Relaxed structures: YSi2

The amount of As in YSi2 was varied, by putting it in place of one Si atom in cells of 36, 24 and 12 atoms. In each cell the atoms and the lattice relaxed.

YSi2 (P6/mmm), relaxed in BEEF-vdW (VASP):
{"group": "P6/mmm", "cell": {"a": 4.093, "c": 3.931}, "sites": [["Si", "2d", "1/3", "2/3", 0.5], ["Y", "1a", 0, 0, 0]]}

YSi2 (P6/mmm), relaxed in vdW-DF-C09 (SIESTA):
{"group": "P6/mmm", "cell": {"a": 4.107, "c": 3.879}, "sites": [["Si", "2d", "1/3", "2/3", 0.5], ["Y", "1a", 0, 0, 0]]}

As substituting for Si in YSi2 (P6/mmm), 4.17% As, relaxed in r2SCAN (VASP):
{"group": "R32", "cell": {"a": 14.171, "c": 11.947}, "sites": [["As", "3a", 0, 0, 0], ["Si", "6c", 0, 0, 0.332], ["Si", "9d", 0, 0.177, 0], ["Si", "9d", 0, 0.4999, 0], ["Si", "9d", 0, 0.6664, 0], ["Si", "18f", 0.0013, 0.1663, 0.3324], ["Si", "18f", 0.0037, 0.5026, 0.3344], ["Y", "9e", 0, 0.332, 0.5], ["Y", "9e", 0, 0.8338, 0.5], ["Y", "18f", 0.0008, 0.832, 0.1653]]}

As substituting for Si in YSi2 (P6/mmm), 4.17% As, relaxed in PBEsol (VASP):
{"group": "R32", "cell": {"a": 14.168, "c": 11.642}, "sites": [["As", "3a", 0, 0, 0], ["Si", "6c", 0, 0, 0.3326], ["Si", "9d", 0, 0.1757, 0], ["Si", "9d", 0, 0.4997, 0], ["Si", "9d", 0, 0.6662, 0], ["Si", "18f", 0.0009, 0.1662, 0.3323], ["Si", "18f", 0.0032, 0.5023, 0.3347], ["Y", "9e", 0, 0.3318, 0.5], ["Y", "9e", 0, 0.8336, 0.5], ["Y", "18f", 0.0011, 0.8323, 0.1654]]}

As substituting for Si in YSi2 (P6/mmm), 4.17% As, relaxed in BEEF-vdW (VASP):
{"group": "R32", "cell": {"a": 14.247, "c": 11.779}, "sites": [["As", "3b", 0, 0, 0.5], ["Si", "6c", 0, 0, 0.1677], ["Si", "9e", 0, 0.1768, 0.5], ["Si", "9e", 0, 0.4995, 0.5], ["Si", "9e", 0, 0.666, 0.5], ["Si", "18f", 0.001, 0.1661, 0.8324], ["Si", "18f", 0.0035, 0.5027, 0.8346], ["Y", "9d", 0, 0.3318, 0], ["Y", "9d", 0, 0.8336, 0], ["Y", "18f", 0.0011, 0.8319, 0.6655]]}

As substituting for Si in YSi2 (P6/mmm), 6.25% As, relaxed in r2SCAN (VASP):
{"group": "P-6m2", "cell": {"a": 8.222, "c": 7.935}, "sites": [["As", "1a", 0, 0, 0], ["Si", "1b", 0, 0, 0.5], ["Si", "1e", "2/3", "1/3", 0], ["Si", "1f", "2/3", "1/3", 0.5], ["Si", "3j", 0.1744, 0.3488, 0], ["Si", "3j", 0.5016, 0.0033, 0], ["Si", "3k", 0.1668, 0.3336, 0.5], ["Si", "3k", 0.5001, 0.0001, 0.5], ["Y", "2h", "1/3", "2/3", 0.2506], ["Y", "6n", 0.3362, 0.1681, 0.2506]]}

As substituting for Si in YSi2 (P6/mmm), 6.25% As, relaxed in PBEsol (VASP):
{"group": "P-6m2", "cell": {"a": 8.208, "c": 7.75}, "sites": [["As", "1a", 0, 0, 0], ["Si", "1b", 0, 0, 0.5], ["Si", "1e", "2/3", "1/3", 0], ["Si", "1f", "2/3", "1/3", 0.5], ["Si", "3j", 0.1737, 0.3475, 0], ["Si", "3j", 0.5015, 0.003, 0], ["Si", "3k", 0.1668, 0.3337, 0.5], ["Si", "3k", 0.5, 0, 0.5], ["Y", "2h", "1/3", "2/3", 0.251], ["Y", "6n", 0.3361, 0.168, 0.2505]]}

As substituting for Si in YSi2 (P6/mmm), 6.25% As, relaxed in BEEF-vdW (VASP):
{"group": "P-6m2", "cell": {"a": 8.256, "c": 7.841}, "sites": [["As", "1f", "2/3", "1/3", 0.5], ["Si", "1a", 0, 0, 0], ["Si", "1b", 0, 0, 0.5], ["Si", "1e", "2/3", "1/3", 0], ["Si", "3j", 0.0002, 0.5001, 0], ["Si", "3j", 0.1667, 0.3334, 0], ["Si", "3k", 0.0157, 0.5079, 0.5], ["Si", "3k", 0.165, 0.33, 0.5], ["Y", "2h", "1/3", "2/3", 0.2487], ["Y", "6n", 0.3298, 0.1649, 0.2491]]}

As substituting for Si in YSi2 (P6/mmm), 12.5% As, relaxed in r2SCAN (VASP):
12
Lattice="-2.1581 -3.7379 -3.9654 2.1581 3.7379 -3.9654 5.9638 -3.4432 -3.9654" pbc="T T T"
Si 3.893 -2.394 -9.913
Y 0.003 -0.002 -7.931
As 3.873 -4.728 -5.948
Si -0.046 -2.466 -5.948
Si 4.02 -2.174 -5.948
Si 1.95 -1.131 -5.948
Si 6.058 -1.006 -5.948
Si 2.166 1.242 -5.948
Y 1.893 -3.585 -3.966
Y 0.003 -0.002 -3.965
Y 4.051 0.153 -3.964
Si 1.954 -1.123 -1.983

As substituting for Si in YSi2 (P6/mmm), 12.5% As, relaxed in PBEsol (VASP):
12
Lattice="-2.0964 -3.6311 -3.8504 2.0964 3.6311 -3.8504 6.1312 -3.5398 -3.8504" pbc="T T T"
Si 4.006 -2.424 -9.626
Y 0.013 -0.007 -7.701
As 4.051 -4.76 -5.776
Si -0.014 -2.413 -5.776
Si 4.102 -2.257 -5.776
Si 2.023 -1.18 -5.776
Si 6.169 -1.141 -5.776
Si 2.156 1.176 -5.776
Y 2.004 -3.578 -3.855
Y 0.013 -0.007 -3.85
Y 4.1 0.053 -3.846
Si 2.033 -1.162 -1.925

As substituting for Si in YSi2 (P6/mmm), 12.5% As, relaxed in BEEF-vdW (VASP):
12
Lattice="-2.1513 -3.7261 -3.8984 2.1513 3.7261 -3.8984 6.0668 -3.5027 -3.8984" pbc="T T T"
Si 3.956 -2.422 -9.746
Y 0.01 -0.006 -7.797
As 3.971 -4.777 -5.848
Si -0.038 -2.462 -5.848
Si 4.076 -2.215 -5.848
Si 1.988 -1.158 -5.848
Si 6.143 -1.062 -5.848
Si 2.185 1.222 -5.848
Y 1.943 -3.606 -3.904
Y 0.01 -0.006 -3.898
Y 4.094 0.12 -3.893
Si 1.996 -1.142 -1.949

As substituting for Si in YSi2 (P6/mmm), 12.5% As, relaxed in LDA (GPAW):
12
Lattice="-2.1001 -3.6375 -3.8164 2.1001 3.6375 -3.8164 6.0308 -3.4819 -3.8164" pbc="T T T"
Si 3.944 -2.391 -9.541
Y 1.956 -3.554 -7.626
Y 0.008 -0.004 -7.633
As 3.963 -4.713 -5.725
Si -0.024 -2.411 -5.725
Si 4.043 -2.22 -5.725
Si 1.982 -1.156 -5.725
Si 6.086 -1.089 -5.725
Si 2.142 1.189 -5.725
Y 1.956 -3.554 -3.823
Y 0.008 -0.004 -3.816
Si 1.992 -1.139 -1.908

As substituting for Si in YSi2 (P6/mmm), 12.5% As, relaxed in vdW-DF-C09 (SIESTA):
12
Lattice="-2.1527 -3.7286 -3.8439 2.1527 3.7286 -3.8439 6.0908 -3.5165 -3.8439" pbc="T T T"
Si 3.977 -2.425 -9.61
Y 1.958 -3.616 -7.679
Y 0.006 -0.003 -7.688
As 3.995 -4.792 -5.766
Si -0.036 -2.465 -5.766
Si 4.089 -2.232 -5.766
Si 1.992 -1.163 -5.766
Si 6.162 -1.072 -5.766
Si 2.192 1.22 -5.766
Y 1.958 -3.616 -3.853
Y 0.006 -0.003 -3.844
Si 2.003 -1.143 -1.922
